Relaxed structures: Li5NBr2

Biaxial strain was applied to Li5NBr2 in the (001) plane. Positive strain is tensile. The atoms and the rest of the lattice relaxed, so that the only stress is the imposed one.

Li5NBr2 (Immm), relaxed in HSE06 (VASP):
{"group": "Immm", "cell": {"a": 3.883, "b": 6.018, "c": 11.728}, "sites": [["Br", "4j", 0, 0.5, 0.1744], ["Li", "2a", 0, 0, 0], ["Li", "8l", 0, 0.284, 0.381], ["N", "2b", 0, 0.5, 0.5]]}

Li5NBr2 (Immm), relaxed in r2SCAN (VASP):
{"group": "Immm", "cell": {"a": 3.893, "b": 5.997, "c": 11.666}, "sites": [["Br", "4j", 0, 0.5, 0.1739], ["Li", "2a", 0, 0, 0], ["Li", "8l", 0, 0.2836, 0.3794], ["N", "2b", 0, 0.5, 0.5]]}

Li5NBr2 (Immm), -1.5% biaxial strain in the (001) plane, relaxed in HSE06 (VASP):
{"group": "Immm", "cell": {"a": 3.825, "b": 5.928, "c": 11.828}, "sites": [["Br", "4j", 0, 0.5, 0.1756], ["Li", "2a", 0, 0, 0], ["Li", "8l", 0, 0.282, 0.3818], ["N", "2b", 0, 0.5, 0.5]]}

Li5NBr2 (Immm), -1.5% biaxial strain in the (001) plane, relaxed in PBEsol (VASP):
{"group": "Immm", "cell": {"a": 3.816, "b": 5.887, "c": 11.741}, "sites": [["Br", "4j", 0, 0.5, 0.1762], ["Li", "2a", 0, 0, 0], ["Li", "8l", 0, 0.2802, 0.3804], ["N", "2b", 0, 0.5, 0.5]]}

Li5NBr2 (Immm), -1.5% biaxial strain in the (001) plane, relaxed in r2SCAN (VASP):
{"group": "Immm", "cell": {"a": 3.834, "b": 5.916, "c": 11.751}, "sites": [["Br", "4j", 0, 0.5, 0.1752], ["Li", "2a", 0, 0, 0], ["Li", "8l", 0, 0.2814, 0.3799], ["N", "2b", 0, 0.5, 0.5]]}

Li5NBr2 (Immm), +1.5% biaxial strain in the (001) plane, relaxed in HSE06 (VASP):
{"group": "Immm", "cell": {"a": 3.941, "b": 6.108, "c": 11.641}, "sites": [["Br", "4j", 0, 0.5, 0.1734], ["Li", "2a", 0, 0, 0], ["Li", "8l", 0, 0.2863, 0.3803], ["N", "2b", 0, 0.5, 0.5]]}

Li5NBr2 (Immm), +1.5% biaxial strain in the (001) plane, relaxed in PBEsol (VASP):
{"group": "Immm", "cell": {"a": 3.932, "b": 6.066, "c": 11.534}, "sites": [["Br", "4j", 0, 0.5, 0.1729], ["Li", "2a", 0, 0, 0], ["Li", "8l", 0, 0.2839, 0.3789], ["N", "2b", 0, 0.5, 0.5]]}

Li5NBr2 (Immm), +1.5% biaxial strain in the (001) plane, relaxed in r2SCAN (VASP):
{"group": "Immm", "cell": {"a": 3.95, "b": 6.096, "c": 11.578}, "sites": [["Br", "4j", 0, 0.5, 0.1729], ["Li", "2a", 0, 0, 0], ["Li", "8l", 0, 0.2856, 0.3788], ["N", "2b", 0, 0.5, 0.5]]}

Li5NBr2 (Immm), +3% biaxial strain in the (001) plane, relaxed in HSE06 (VASP):
{"group": "Immm", "cell": {"a": 3.999, "b": 6.199, "c": 11.566}, "sites": [["Br", "4j", 0, 0.5, 0.1727], ["Li", "2a", 0, 0, 0], ["Li", "8l", 0, 0.2885, 0.3796], ["N", "2b", 0, 0.5, 0.5]]}

Li5NBr2 (Immm), +3% biaxial strain in the (001) plane, relaxed in PBEsol (VASP):
{"group": "Immm", "cell": {"a": 3.99, "b": 6.155, "c": 11.458}, "sites": [["Br", "4j", 0, 0.5, 0.1717], ["Li", "2a", 0, 0, 0], ["Li", "8l", 0, 0.286, 0.3783], ["N", "2b", 0, 0.5, 0.5]]}

Li5NBr2 (Immm), +3% biaxial strain in the (001) plane, relaxed in r2SCAN (VASP):
{"group": "Immm", "cell": {"a": 4.009, "b": 6.186, "c": 11.525}, "sites": [["Br", "4j", 0, 0.5, 0.1722], ["Li", "2a", 0, 0, 0], ["Li", "8l", 0, 0.2875, 0.3785], ["N", "2b", 0, 0.5, 0.5]]}

Li5NBr2 (Immm), +3% biaxial strain in the (001) plane, other dimensions held, relaxed in HSE06 (VASP):
{"group": "Immm", "cell": {"a": 3.999, "b": 6.199, "c": 11.728}, "sites": [["Br", "4j", 0, 0.5, 0.1738], ["Li", "2a", 0, 0, 0], ["Li", "8l", 0, 0.2884, 0.3807], ["N", "2b", 0, 0.5, 0.5]]}

Li5NBr2 (Immm), +3% biaxial strain in the (001) plane, other dimensions held, relaxed in PBEsol (VASP):
{"group": "Immm", "cell": {"a": 3.99, "b": 6.155, "c": 11.628}, "sites": [["Br", "4j", 0, 0.5, 0.1733], ["Li", "2a", 0, 0, 0], ["Li", "8l", 0, 0.2859, 0.3793], ["N", "2b", 0, 0.5, 0.5]]}

Li5NBr2 (Immm), +3% biaxial strain in the (001) plane, other dimensions held, relaxed in r2SCAN (VASP):
{"group": "Immm", "cell": {"a": 4.009, "b": 6.186, "c": 11.652}, "sites": [["Br", "4j", 0, 0.5, 0.1732], ["Li", "2a", 0, 0, 0], ["Li", "8l", 0, 0.2876, 0.3791], ["N", "2b", 0, 0.5, 0.5]]}
